Relaxed structures: Sc4AlN5

Biaxial strain was applied to Sc4AlN5 in the (001) plane. Positive strain is tensile. Indices refer to the conventional cell of the ordered crystal (Immm). On the cubic axes of the simpler crystal in which Sc and Al aren't told apart, (001) is of the type {110}. The atoms and the rest of the lattice relaxed, so that the only stress is the imposed one.

Sc4AlN5 (Immm), relaxed in WC (SIESTA):
{"group": "Immm", "cell": {"a": 3.109, "b": 4.443, "c": 15.524}, "sites": [["Al", "2a", 0, 0, 0], ["N", "2d", 0, 0.5, 0], ["N", "4j", 0, 0.5, 0.2004], ["N", "4j", 0, 0.5, 0.4069], ["Sc", "4i", 0, 0, 0.1978], ["Sc", "4i", 0, 0, 0.4023]]}

Sc4AlN5 (Immm), +1.5% biaxial strain in the (001) plane, relaxed in r2SCAN (our DFT code):
{"group": "Immm", "cell": {"a": 3.161, "b": 4.526, "c": 15.475}, "sites": [["Al", "2a", 0, 0, 0], ["N", "2d", 0, 0.5, 0], ["N", "4j", 0, 0.5, 0.2006], ["N", "4j", 0, 0.5, 0.4077], ["Sc", "4i", 0, 0, 0.1976], ["Sc", "4i", 0, 0, 0.4025]]}

Sc4AlN5 (Immm), +1.5% biaxial strain in the (001) plane, relaxed in PBEsol (VASP):
{"group": "Immm", "cell": {"a": 3.15, "b": 4.506, "c": 15.4}, "sites": [["Al", "2a", 0, 0, 0], ["N", "2d", 0, 0.5, 0], ["N", "4j", 0, 0.5, 0.2005], ["N", "4j", 0, 0.5, 0.4073], ["Sc", "4i", 0, 0, 0.1976], ["Sc", "4i", 0, 0, 0.4022]]}

Sc4AlN5 (Immm), +1.5% biaxial strain in the (001) plane, relaxed in WC (SIESTA):
{"group": "Immm", "cell": {"a": 3.156, "b": 4.509, "c": 15.427}, "sites": [["Al", "2a", 0, 0, 0], ["N", "2d", 0, 0.5, 0], ["N", "4j", 0, 0.5, 0.2004], ["N", "4j", 0, 0.5, 0.4067], ["Sc", "4i", 0, 0, 0.1977], ["Sc", "4i", 0, 0, 0.4021]]}

Sc4AlN5 (Immm), +3% biaxial strain in the (001) plane, relaxed in r2SCAN (our DFT code):
{"group": "Immm", "cell": {"a": 3.207, "b": 4.593, "c": 15.392}, "sites": [["Al", "2a", 0, 0, 0], ["N", "2d", 0, 0.5, 0], ["N", "4j", 0, 0.5, 0.2007], ["N", "4j", 0, 0.5, 0.4074], ["Sc", "4i", 0, 0, 0.1975], ["Sc", "4i", 0, 0, 0.4023]]}

Sc4AlN5 (Immm), +3% biaxial strain in the (001) plane, relaxed in PBEsol (VASP):
{"group": "Immm", "cell": {"a": 3.196, "b": 4.572, "c": 15.312}, "sites": [["Al", "2a", 0, 0, 0], ["N", "2d", 0, 0.5, 0], ["N", "4j", 0, 0.5, 0.2006], ["N", "4j", 0, 0.5, 0.4071], ["Sc", "4i", 0, 0, 0.1975], ["Sc", "4i", 0, 0, 0.402]]}

Sc4AlN5 (Immm), +3% biaxial strain in the (001) plane, relaxed in WC (SIESTA):
{"group": "Immm", "cell": {"a": 3.202, "b": 4.576, "c": 15.343}, "sites": [["Al", "2a", 0, 0, 0], ["N", "2d", 0, 0.5, 0], ["N", "4j", 0, 0.5, 0.2005], ["N", "4j", 0, 0.5, 0.4065], ["Sc", "4i", 0, 0, 0.1976], ["Sc", "4i", 0, 0, 0.402]]}

Sc4AlN5 (Immm), +4.5% biaxial strain in the (001) plane, relaxed in r2SCAN (our DFT code):
{"group": "Immm", "cell": {"a": 3.254, "b": 4.66, "c": 15.321}, "sites": [["Al", "2a", 0, 0, 0], ["N", "2d", 0, 0.5, 0], ["N", "4j", 0, 0.5, 0.2007], ["N", "4j", 0, 0.5, 0.4072], ["Sc", "4i", 0, 0, 0.1975], ["Sc", "4i", 0, 0, 0.4021]]}

Sc4AlN5 (Immm), +4.5% biaxial strain in the (001) plane, relaxed in PBEsol (VASP):
{"group": "Immm", "cell": {"a": 3.243, "b": 4.639, "c": 15.236}, "sites": [["Al", "2a", 0, 0, 0], ["N", "2d", 0, 0.5, 0], ["N", "4j", 0, 0.5, 0.2006], ["N", "4j", 0, 0.5, 0.4068], ["Sc", "4i", 0, 0, 0.1974], ["Sc", "4i", 0, 0, 0.4018]]}

Sc4AlN5 (Immm), +4.5% biaxial strain in the (001) plane, relaxed in WC (SIESTA):
{"group": "Immm", "cell": {"a": 3.249, "b": 4.642, "c": 15.268}, "sites": [["Al", "2a", 0, 0, 0], ["N", "2d", 0, 0.5, 0], ["N", "4j", 0, 0.5, 0.2005], ["N", "4j", 0, 0.5, 0.4063], ["Sc", "4i", 0, 0, 0.1975], ["Sc", "4i", 0, 0, 0.4018]]}

Sc4AlN5 (Immm), +4.5% biaxial strain in the (001) plane, other dimensions held, relaxed in r2SCAN (our DFT code):
{"group": "Immm", "cell": {"a": 3.254, "b": 4.66, "c": 15.569}, "sites": [["Al", "2a", 0, 0, 0], ["N", "2d", 0, 0.5, 0], ["N", "4j", 0, 0.5, 0.2007], ["N", "4j", 0, 0.5, 0.4072], ["Sc", "4i", 0, 0, 0.1978], ["Sc", "4i", 0, 0, 0.4024]]}

Sc4AlN5 (Immm), +4.5% biaxial strain in the (001) plane, other dimensions held, relaxed in PBEsol (VASP):
{"group": "Immm", "cell": {"a": 3.243, "b": 4.639, "c": 15.499}, "sites": [["Al", "2a", 0, 0, 0], ["N", "2d", 0, 0.5, 0], ["N", "4j", 0, 0.5, 0.2005], ["N", "4j", 0, 0.5, 0.4068], ["Sc", "4i", 0, 0, 0.1977], ["Sc", "4i", 0, 0, 0.4021]]}

Sc4AlN5 (Immm), +4.5% biaxial strain in the (001) plane, other dimensions held, relaxed in WC (SIESTA):
{"group": "Immm", "cell": {"a": 3.249, "b": 4.642, "c": 15.524}, "sites": [["Al", "2a", 0, 0, 0], ["N", "2d", 0, 0.5, 0], ["N", "4j", 0, 0.5, 0.2005], ["N", "4j", 0, 0.5, 0.4063], ["Sc", "4i", 0, 0, 0.1978], ["Sc", "4i", 0, 0, 0.402]]}
